Relaxed structures: Fe2Ni

Films of Fe2Ni with (110) faces were cut to different thicknesses. Each has the bulk's composition, and bare surfaces. Indices refer to the conventional cell of the ordered crystal (I4/mmm). On the cubic axes of the simpler crystal in which Fe and Ni aren't told apart, (110) is of the type {100}. The in-plane lattice was held at the bulk's, and all atoms relaxed.

The (110) surface of Fe2Ni (I4/mmm), 3.5 Å film, spin-polarized, relaxed in PBEsol (VASP):
6
Lattice="3.4539 0 0 -1.7269 5.4689 0 0 0 14.7268" pbc="T T F"
Fe 0 1.786 6.533
Fe 1.727 3.683 6.533
Ni 1.727 0 6.562
Ni 0 0 8.165
Fe 1.727 1.786 8.193
Fe 0 3.683 8.193

The (110) surface of Fe2Ni (I4/mmm), 5.2 Å film, spin-polarized, relaxed in PBEsol (VASP):
9
Lattice="3.4539 0 0 -1.7269 5.4689 0 0 0 16.4536" pbc="T T F"
Ni 1.727 0 6.542
Fe 0 1.791 6.517
Fe 1.727 3.677 6.517
Ni 0 0 8.227
Fe 1.727 1.782 8.227
Fe 0 3.687 8.227
Ni 1.727 0 9.912
Fe 0 1.791 9.937
Fe 1.727 3.677 9.937

The (110) surface of Fe2Ni (I4/mmm), 6.9 Å film, spin-polarized, relaxed in PBEsol (VASP):
12
Lattice="3.4539 0 0 -1.7269 5.4689 0 0 0 18.1805" pbc="T T F"
Ni 1.727 0 6.545
Fe 0 1.794 6.511
Fe 1.727 3.675 6.511
Ni 0 0 8.22
Fe 1.727 1.787 8.217
Fe 0 3.681 8.217
Ni 1.727 0 9.961
Fe 0 1.787 9.963
Fe 1.727 3.681 9.963
Ni 0 0 11.636
Fe 1.727 1.794 11.67
Fe 0 3.675 11.67

The (110) surface of Fe2Ni (I4/mmm), 8.6 Å film, spin-polarized, relaxed in PBEsol (VASP):
15
Lattice="3.4539 0 0 -1.7269 5.4689 0 0 0 19.9073" pbc="T T F"
Ni 1.727 0 6.545
Fe 0 1.789 6.518
Fe 1.727 3.68 6.518
Ni 0 0 8.222
Fe 1.727 1.788 8.221
Fe 0 3.681 8.221
Ni 1.727 0 9.954
Fe 0 1.782 9.954
Fe 1.727 3.687 9.954
Ni 0 0 11.685
Fe 1.727 1.788 11.686
Fe 0 3.681 11.686
Ni 1.727 0 13.363
Fe 0 1.789 13.389
Fe 1.727 3.68 13.389
